Relaxed structures: In2Al2P3As

In In2Al2P3As, every P atom was replaced by N or Sb. Each began in the structure of In2Al2P3As, and the atoms and the lattice relaxed within its symmetry.

In2Al2P3As (R3m), relaxed in PBEsol+SOC (our DFT code):
{"group": "R3m", "cell": {"a": 4.04, "c": 39.732}, "sites": [["Al", "3a", 0, 0, 0.248], ["Al", "3a", 0, 0, 0.7505], ["As", "3a", 0, 0, 0.3094], ["In", "3a", 0, 0, 0.0024], ["In", "3a", 0, 0, 0.4997], ["P", "3a", 0, 0, 0.0664], ["P", "3a", 0, 0, 0.5639], ["P", "3a", 0, 0, 0.8098]]}

In2Al2P3As (R3m), relaxed in MS0 (VASP):
{"group": "R3m", "cell": {"a": 4.053, "c": 39.97}, "sites": [["Al", "3a", 0, 0, 0.2494], ["Al", "3a", 0, 0, 0.7518], ["As", "3a", 0, 0, 0.6906], ["In", "3a", 0, 0, 0.5003], ["In", "3a", 0, 0, 0.9978], ["P", "3a", 0, 0, 0.1903], ["P", "3a", 0, 0, 0.4361], ["P", "3a", 0, 0, 0.9336]]}

In2Al2N3As (R3m), unstable to distortion according to a learned potential, relaxed in r2SCAN (our DFT code):
{"group": "R3m", "cell": {"a": 3.181, "c": 43.144}, "sites": [["Al", "3a", 0, 0, 0.2277], ["Al", "3a", 0, 0, 0.7649], ["As", "3a", 0, 0, 0.2861], ["In", "3a", 0, 0, 0.0336], ["In", "3a", 0, 0, 0.4968], ["N", "3a", 0, 0, 0.0852], ["N", "3a", 0, 0, 0.5476], ["N", "3a", 0, 0, 0.8082]]}

In2Al2N3As (R3m), unstable to distortion according to a learned potential, relaxed in PBEsol (VASP):
{"group": "R3m", "cell": {"a": 3.181, "c": 42.048}, "sites": [["Al", "3a", 0, 0, 0.2367], ["Al", "3a", 0, 0, 0.7706], ["As", "3a", 0, 0, 0.7104], ["In", "3a", 0, 0, 0.503], ["In", "3a", 0, 0, 0.9696], ["N", "3a", 0, 0, 0.1922], ["N", "3a", 0, 0, 0.4509], ["N", "3a", 0, 0, 0.9166]]}

In2Al2N3As (R3m), unstable to distortion according to a learned potential, relaxed in PBEsol+SOC (our DFT code):
{"group": "R3m", "cell": {"a": 3.179, "c": 42.081}, "sites": [["Al", "3a", 0, 0, 0.2293], ["Al", "3a", 0, 0, 0.7633], ["As", "3a", 0, 0, 0.2895], ["In", "3a", 0, 0, 0.0306], ["In", "3a", 0, 0, 0.497], ["N", "3a", 0, 0, 0.0835], ["N", "3a", 0, 0, 0.549], ["N", "3a", 0, 0, 0.8079]]}

In2Al2N3As (R3m), unstable to distortion according to a learned potential, relaxed in MS0 (VASP):
{"group": "R3m", "cell": {"a": 3.174, "c": 43.469}, "sites": [["Al", "3a", 0, 0, 0.235], ["Al", "3a", 0, 0, 0.7726], ["As", "3a", 0, 0, 0.7146], ["In", "3a", 0, 0, 0.5032], ["In", "3a", 0, 0, 0.9658], ["N", "3a", 0, 0, 0.1921], ["N", "3a", 0, 0, 0.4525], ["N", "3a", 0, 0, 0.9144]]}

In2Al2Sb3As (R3m), relaxed in PBEsol+SOC (our DFT code):
{"group": "R3m", "cell": {"a": 4.408, "c": 43.03}, "sites": [["Al", "3a", 0, 0, 0.2535], ["Al", "3a", 0, 0, 0.7484], ["As", "3a", 0, 0, 0.3106], ["In", "3a", 0, 0, 0.5019], ["In", "3a", 0, 0, 0.9963], ["Sb", "3a", 0, 0, 0.0621], ["Sb", "3a", 0, 0, 0.5671], ["Sb", "3a", 0, 0, 0.8102]]}

In2Al2Sb3As (R3m), relaxed in MS0 (VASP):
{"group": "R3m", "cell": {"a": 4.428, "c": 43.21}, "sites": [["Al", "3a", 0, 0, 0.2534], ["Al", "3a", 0, 0, 0.7487], ["As", "3a", 0, 0, 0.3104], ["In", "3a", 0, 0, 0.5016], ["In", "3a", 0, 0, 0.9966], ["Sb", "3a", 0, 0, 0.0622], ["Sb", "3a", 0, 0, 0.5667], ["Sb", "3a", 0, 0, 0.8105]]}
